CsMnPdF5 (Imma)

The starting structure is that of CsPdNiF5 (Imma), with Ni replaced by Mn.

VASP relaxed the atoms and the lattice in PBE+U, with PBE PAW potentials (F, Mn_pv, Pd, Cs_sv), a 520 eV cutoff, Gaussian smearing of 0.05 eV, U = 3.9 eV on Mn d and 4×4×4 k-points along the computed cell's own vectors. r2SCAN was run once at that geometry, with no U, from the same starting spins. The spins are collinear and spin–orbit coupling is left out, so no moment has an orbital part. An atom's moment is the part within a sphere round it, so the atoms' moments needn't add up to the cell's. In a test, such moments on V to Ni lay typically 0.2 to 0.4 μB from measured ordered moments. In a test, a search of spin orders like the one below ended with antiparallel spins for three in four known antiferromagnets, and with parallel ones for seven in eight ferromagnets.

Computing times, on virtual CPUs of a shared server
Method | k-points | Work | Runs | Total CPU time
PBE+U (VASP) | 4×4×4 | 1 cell of 16 atoms, relaxed | 5 | 1.8 h
r2SCAN (VASP) | 4×4×4 | 1 cell of 16 atoms, fixed geometry | 1 | 66 min
A total includes any relaxation, mostly from another method's geometry, and further runs for band edges, spin states, other properties or references, whose cells and meshes can differ.

The PBE+U formation energy is against the pure elements, each relaxed by the same method but with no U on Mn. It includes the fitted corrections of Wang et al. (2021) that the Materials Project uses: −0.462 eV for each F and −1.668 eV for each Mn. In a test on known compounds, such values lay typically 0.05 eV per atom from measured enthalpies, and over 0.18 in one case of ten. It doesn't show whether the crystal is stable against other compounds.

The crystal is orthorhombic (Imma). Its 16-atom cell in JSON:
{"lattice_angstrom": [[-3.3948, 3.9028, 5.4584], [3.3948, -3.9028, 5.4584], [3.3948, 3.9028, -5.4584]], "species": ["F", "F", "F", "F", "F", "F", "F", "F", "F", "F", "Mn", "Mn", "Pd", "Pd", "Cs", "Cs"], "fractional": [[0.9479, 0.6422, 0.8321], [0.0521, 0.8842, 0.6943], [0.6898, 0.3578, 0.8057], [0.3102, 0.1158, 0.6679], [0.0521, 0.3578, 0.1679], [0.9479, 0.1158, 0.3057], [0.3259, 0.0759, 0.25], [0.6741, 0.9241, 0.75], [0.6898, 0.8842, 0.3321], [0.3102, 0.6422, 0.1943], [0.5, 0.0, 0.5], [0.0, 0.0, 0.0], [0.0, 0.0, 0.5], [0.0, 0.5, 0.0], [0.3639, 0.6139, 0.75], [0.6361, 0.3861, 0.25]]}

Spin moments in μB, in the same order of atoms:
PBE+U: −0.01 −0.01 0.01 0.01 −0.01 −0.01 0.00 0.00 0.01 0.01 4.64 −4.64 0.00 0.00 0.00 0.00
r2SCAN: −0.02 −0.02 0.02 0.02 −0.02 −0.02 0.00 0.00 0.02 0.02 4.56 −4.56 0.00 0.00 0.00 0.00

Net spin moment of the 16-atom cell: PBE+U gives 0.00 μB, r2SCAN gives 0.00 μB
Formation energy: PBE+U gives −2.503 eV/atom
Volume: PBE+U gives 18.08 Å³ per atom

In PBE+U the state given has antiparallel spins that cancel, and a gap at the computed k-points. Its spins started with sizes of 5 μB on Mn. The crystal was first relaxed from a start with parallel spins, and one other pattern of signs was then tried at that geometry. That lay 2 meV per atom of Mn below the first state, so it was relaxed in its turn and is the one given. The first had parallel spins, with a net moment of 10.00 μB for this cell. So small a difference leaves the true order open. The relaxation kept the symmetry of the atoms and their starting spins. Any distortions of under 0.02 Å were then averaged out.